Hexagonal Eu7F12ClBr from first principles

The starting structure is that of Eu7F12Cl2 (P-6), with the Cl on one of its sites replaced by Br.

Method
VASP relaxed the atoms and the lattice in PBE+U, with PBE PAW potentials (F, Cl, Br, Eu), a 520 eV cutoff, Gaussian smearing of 0.05 eV, U = 6 eV on Eu f and 3×3×6 k-points along the computed cell's own vectors. The spins are collinear and spin–orbit coupling is left out, so no moment has an orbital part. An atom's moment is the part within a sphere round it, so the atoms' moments needn't add up to the cell's. In a test, a search of spin orders like the one below ended with antiparallel spins for three in four known antiferromagnets, and with parallel ones for seven in eight ferromagnets.

Computing times, on virtual CPUs of a shared Intel Xeon server
Method | k-points | Work | Runs | Total CPU time
PBE+U (VASP) | 3×3×6 | 1 cell of 21 atoms, relaxed | 4 | 15 h
A total includes any relaxation, mostly from another method's geometry, and further runs for band edges, spin states, other properties or references, whose cells and meshes can differ.

The PBE+U formation energy is against the pure elements, each relaxed by the same method. It includes the fitted corrections of Wang et al. (2021) that the Materials Project uses: −0.462 eV for each F, −0.614 eV for each Cl and −0.534 eV for each Br. In a test on known compounds, such values lay typically 0.05 eV per atom from measured enthalpies, and over 0.18 in one case of ten. It doesn't show whether the crystal is stable against other compounds.

Structure
The crystal is hexagonal, P-6 (No. 174), with a = 10.199 Å, c = 3.993 Å. These and the sites are of the conventional cell, and the computed one has 21 atoms.

Element | Site | Position | Spin moment in PBE+U (μB)
F | 3j | 0.3915, 0.1785, 0 | −0.02
F | 3j | 0.2995, 0.3958, 0 | −0.02
F | 3k | 0.0534, 0.2834, 1/2 | −0.02
F | 3k | 0.5720, 0.1184, 1/2 | −0.02
Cl | 1a | 0, 0, 0 | −0.02
Br | 1d | 1/3, 2/3, 1/2 | −0.02
Eu | 1e | 2/3, 1/3, 0 | 6.74
Eu | 3j | 0.0732, 0.4385, 0 | 6.74
Eu | 3k | 0.2664, 0.2219, 1/2 | 6.74

Results
Net spin moment of the 21-atom cell: PBE+U gives 49.00 μB
Formation energy: PBE+U gives −3.924 eV/atom
Volume: PBE+U gives 17.13 Å³ per atom

In PBE+U the state given has parallel spins, and a gap at the computed k-points. Its spins started with sizes of 7 μB on Eu. The crystal was first relaxed from a start with parallel spins, and two other patterns of signs were then tried at that geometry. The first state is the one given. The nearest other had antiparallel spins that don't cancel, with a net moment of 35.00 μB for this cell, and lay within 1 meV per atom of Eu of it, above or below. So small a difference leaves the true order open. The relaxation kept the symmetry of the atoms and their starting spins. Any distortions of under 0.02 Å were then averaged out.